Orthorhombic MgZr3 from first principles

The starting structure is a calculated one from the Alexandria database (agm003165214).

Method
r2SCAN: meta-GGA DFT (our DFT code), gave the structure
PBEsol: plane-wave DFT (our DFT code), relaxed for itself

Computing times, on virtual CPUs of a shared AMD EPYC server
Method | k-points | One run
r2SCAN (our DFT code) | 13×8×7 | 62 s on 1 CPU
r2SCAN (VASP) | 13×8×7 | not given
PBEsol (our DFT code) | 13×8×7 | 34 s on 1 CPU
r2SCAN+SOC (our DFT code) | 13×8×7 | 2.5 min on 1 CPU
MS1 (VASP) | 13×8×7 | not given
HSE06 (our DFT code) | 11×7×6 | 56 s on 4 CPUs
One run is the wall time to compute the 4-atom cell from scratch, at fixed geometry with those k-points, plus any analysis of its bands, orbitals and charges, which differs between methods.

The plasma energy is the unscreened one, from the bands' slopes on the Fermi surface, which was sampled on a fine grid of its own, and not on the k-mesh. It is not the plasmon's energy, which is shifted by transitions between bands. Among metals that have been measured, Drude fits to optical data mostly come within 10% of such values for simple and noble metals. They are up to about 40% lower for transition metals and their compounds, and lower still for strongly correlated ones. The mean over directions is a root mean square. The product ρλ of resistivity and mean free path follows from the Fermi surface alone, which was sampled on a fine grid of its own, and not on the k-mesh. It assumes one mean free path λ for all electrons, and gives neither ρ nor λ by itself. The smaller it is, the less resistivity a thin film's or wire's surfaces add. As a guide to real films it is rough: among metals that have been measured, fits to resistivity against thickness match it for some, and are larger for most, at times tenfold. The mean over directions is a harmonic one.

Structure
The crystal is orthorhombic (Pmm2). Its primitive cell in JSON:
{"lattice_angstrom": [[3.1243, 0.0, 0.0], [0.0, 5.2559, 0.0], [0.0, 0.0, 5.5883]], "species": ["Mg", "Zr", "Zr", "Zr"], "fractional": [[0.0, 0.0, 0.0015], [0.0, 0.5, 0.3355], [0.5, 0.0, 0.4891], [0.5, 0.5, 0.8289]]}

Properties
Property | r2SCAN | PBEsol
Formation energy (eV/atom) | 0.076 | 0.068
Volume per atom (Å³) | 22.94 | 22.03
Drude plasma energy (mean over directions), in eV | 2.43 | 2.76
Resistivity times mean free path, ρλ (mean over directions), in 10⁻¹⁶ Ω m² | 21.5 | 17.4

It has no band gap in r2SCAN, and the states at the Fermi level are mainly Zr d. It has none in HSE06 either.

Stability
At 0 K, PBEsol finds no imaginary vibration in a supercell of 64 atoms. In r2SCAN it is unstable against its elements.